Relaxed structures: MgPd2Ga

In MgPd2Ga, every Pd atom was replaced by Ni or Cu. Each began in the structure of MgPd2Ga, and the atoms and the lattice relaxed within its symmetry.

MgPd2Ga (P4/mmm), relaxed in r2SCAN (our DFT code):
{"group": "P4/mmm", "cell": {"a": 4.247, "c": 3.307}, "sites": [["Ga", "1c", 0.5, 0.5, 0], ["Mg", "1a", 0, 0, 0], ["Pd", "2e", 0, 0.5, 0.5]]}

MgPd2Ga (P4/mmm), relaxed in SOGGA (VASP):
{"group": "P4/mmm", "cell": {"a": 4.157, "c": 3.378}, "sites": [["Ga", "1c", 0.5, 0.5, 0], ["Mg", "1a", 0, 0, 0], ["Pd", "2e", 0, 0.5, 0.5]]}

MgPd2Ga (P4/mmm), relaxed in LDA (GPAW):
{"group": "P4/mmm", "cell": {"a": 4.127, "c": 3.352}, "sites": [["Ga", "1c", 0.5, 0.5, 0], ["Mg", "1a", 0, 0, 0], ["Pd", "2e", 0, 0.5, 0.5]]}

MgPd2Ga (P4/mmm), relaxed in SCAN (VASP):
{"group": "P4/mmm", "cell": {"a": 4.156, "c": 3.395}, "sites": [["Ga", "1c", 0.5, 0.5, 0], ["Mg", "1a", 0, 0, 0], ["Pd", "2e", 0, 0.5, 0.5]]}

MgPd2Ga (P4/mmm), relaxed in HSE06 (our DFT code):
{"group": "P4/mmm", "cell": {"a": 4.316, "c": 3.225}, "sites": [["Ga", "1c", 0.5, 0.5, 0], ["Mg", "1a", 0, 0, 0], ["Pd", "2e", 0, 0.5, 0.5]]}

MgPd2Ga (P4/mmm), relaxed in HISS (our DFT code) (doubtful: it relaxed to a cell whose proportions differ from the given one's by over 8%):
{"group": "P4/mmm", "cell": {"a": 4.44, "c": 3.017}, "sites": [["Ga", "1c", 0.5, 0.5, 0], ["Mg", "1a", 0, 0, 0], ["Pd", "2e", 0, 0.5, 0.5]]}

MgPd2Ga (P4/mmm), relaxed in vdW-DF-cx (SIESTA):
{"group": "P4/mmm", "cell": {"a": 4.236, "c": 3.343}, "sites": [["Ga", "1c", 0.5, 0.5, 0], ["Mg", "1a", 0, 0, 0], ["Pd", "2e", 0, 0.5, 0.5]]}

MgNi2Ga (P4/mmm), relaxed in r2SCAN (our DFT code) (doubtful):
{"group": "P4/mmm", "cell": {"a": 3.949, "c": 3.226}, "sites": [["Ga", "1c", 0.5, 0.5, 0], ["Mg", "1a", 0, 0, 0], ["Ni", "2e", 0, 0.5, 0.5]]}

MgNi2Ga (P4/mmm), relaxed in PBEsol (VASP):
{"group": "P4/mmm", "cell": {"a": 3.97, "c": 3.178}, "sites": [["Ga", "1c", 0.5, 0.5, 0], ["Mg", "1a", 0, 0, 0], ["Ni", "2e", 0, 0.5, 0.5]]}

MgNi2Ga (P4/mmm), relaxed in SOGGA (VASP):
{"group": "P4/mmm", "cell": {"a": 3.973, "c": 3.151}, "sites": [["Ga", "1c", 0.5, 0.5, 0], ["Mg", "1a", 0, 0, 0], ["Ni", "2e", 0, 0.5, 0.5]]}

MgNi2Ga (P4/mmm), relaxed in SCAN (VASP):
{"group": "P4/mmm", "cell": {"a": 3.907, "c": 3.228}, "sites": [["Ga", "1c", 0.5, 0.5, 0], ["Mg", "1a", 0, 0, 0], ["Ni", "2e", 0, 0.5, 0.5]]}

MgNi2Ga (P4/mmm), relaxed in HSE06 (our DFT code):
{"group": "P4/mmm", "cell": {"a": 3.98, "c": 3.196}, "sites": [["Ga", "1c", 0.5, 0.5, 0], ["Mg", "1a", 0, 0, 0], ["Ni", "2e", 0, 0.5, 0.5]]}

MgNi2Ga (P4/mmm), relaxed in HISS (our DFT code) (doubtful: it relaxed to a cell whose proportions differ from the given one's by over 8%):
{"group": "P4/mmm", "cell": {"a": 4.168, "c": 2.86}, "sites": [["Ga", "1c", 0.5, 0.5, 0], ["Mg", "1a", 0, 0, 0], ["Ni", "2e", 0, 0.5, 0.5]]}

MgNi2Ga (P4/mmm), relaxed in vdW-DF-cx (SIESTA):
{"group": "P4/mmm", "cell": {"a": 4.005, "c": 3.19}, "sites": [["Ga", "1c", 0.5, 0.5, 0], ["Mg", "1a", 0, 0, 0], ["Ni", "2e", 0, 0.5, 0.5]]}

MgCu2Ga (P4/mmm), relaxed in PBEsol (VASP):
{"group": "P4/mmm", "cell": {"a": 4.063, "c": 3.36}, "sites": [["Cu", "2e", 0, 0.5, 0.5], ["Ga", "1c", 0.5, 0.5, 0], ["Mg", "1a", 0, 0, 0]]}

MgCu2Ga (P4/mmm), relaxed in SOGGA (VASP):
{"group": "P4/mmm", "cell": {"a": 4.054, "c": 3.34}, "sites": [["Cu", "2e", 0, 0.5, 0.5], ["Ga", "1c", 0.5, 0.5, 0], ["Mg", "1a", 0, 0, 0]]}

MgCu2Ga (P4/mmm), relaxed in LDA (GPAW):
{"group": "P4/mmm", "cell": {"a": 4.078, "c": 3.208}, "sites": [["Cu", "2e", 0, 0.5, 0.5], ["Ga", "1c", 0.5, 0.5, 0], ["Mg", "1a", 0, 0, 0]]}

MgCu2Ga (P4/mmm), relaxed in SCAN (VASP) (doubtful: it relaxed to a cell whose proportions differ from the given one's by over 8%):
{"group": "P4/mmm", "cell": {"a": 3.997, "c": 3.409}, "sites": [["Cu", "2e", 0, 0.5, 0.5], ["Ga", "1c", 0.5, 0.5, 0], ["Mg", "1a", 0, 0, 0]]}

MgCu2Ga (P4/mmm), relaxed in HSE06 (our DFT code):
{"group": "P4/mmm", "cell": {"a": 4.164, "c": 3.318}, "sites": [["Cu", "2e", 0, 0.5, 0.5], ["Ga", "1c", 0.5, 0.5, 0], ["Mg", "1a", 0, 0, 0]]}

MgCu2Ga (P4/mmm), relaxed in vdW-DF-cx (SIESTA):
{"group": "P4/mmm", "cell": {"a": 4.105, "c": 3.383}, "sites": [["Cu", "2e", 0, 0.5, 0.5], ["Ga", "1c", 0.5, 0.5, 0], ["Mg", "1a", 0, 0, 0]]}

MgNi2Ga (P4/mmm), held on the lattice of MgPd2Ga, spin-polarized, relaxed in r2SCAN (our DFT code):
{"group": "P4/mmm", "cell": {"a": 4.246, "c": 3.308}, "sites": [["Ga", "1c", 0.5, 0.5, 0], ["Mg", "1a", 0, 0, 0], ["Ni", "2e", 0, 0.5, 0.5]]}

MgNi2Ga (P4/mmm), held on the lattice of MgPd2Ga, spin-polarized, relaxed in PBEsol (VASP):
{"group": "P4/mmm", "cell": {"a": 4.171, "c": 3.388}, "sites": [["Ga", "1c", 0.5, 0.5, 0], ["Mg", "1a", 0, 0, 0], ["Ni", "2e", 0, 0.5, 0.5]]}

MgNi2Ga (P4/mmm), held on the lattice of MgPd2Ga, spin-polarized, relaxed in SOGGA (VASP):
{"group": "P4/mmm", "cell": {"a": 4.157, "c": 3.377}, "sites": [["Ga", "1c", 0.5, 0.5, 0], ["Mg", "1a", 0, 0, 0], ["Ni", "2e", 0, 0.5, 0.5]]}

MgNi2Ga (P4/mmm), held on the lattice of MgPd2Ga, spin-polarized, relaxed in SCAN (VASP):
{"group": "P4/mmm", "cell": {"a": 4.155, "c": 3.396}, "sites": [["Ga", "1c", 0.5, 0.5, 0], ["Mg", "1a", 0, 0, 0], ["Ni", "2e", 0, 0.5, 0.5]]}

MgNi2Ga (P4/mmm), held on the lattice of MgPd2Ga, spin-polarized, relaxed in HSE06 (our DFT code):
{"group": "P4/mmm", "cell": {"a": 4.316, "c": 3.225}, "sites": [["Ga", "1c", 0.5, 0.5, 0], ["Mg", "1a", 0, 0, 0], ["Ni", "2e", 0, 0.5, 0.5]]}

MgNi2Ga (P4/mmm), held on the lattice of MgPd2Ga, spin-polarized, relaxed in HISS (our DFT code) (doubtful):
{"group": "P4/mmm", "cell": {"a": 4.44, "c": 3.016}, "sites": [["Ga", "1c", 0.5, 0.5, 0], ["Mg", "1a", 0, 0, 0], ["Ni", "2e", 0, 0.5, 0.5]]}

MgNi2Ga (P4/mmm), held on the lattice of MgPd2Ga, spin-polarized, relaxed in vdW-DF-cx (SIESTA):
{"group": "P4/mmm", "cell": {"a": 4.236, "c": 3.342}, "sites": [["Ga", "1c", 0.5, 0.5, 0], ["Mg", "1a", 0, 0, 0], ["Ni", "2e", 0, 0.5, 0.5]]}
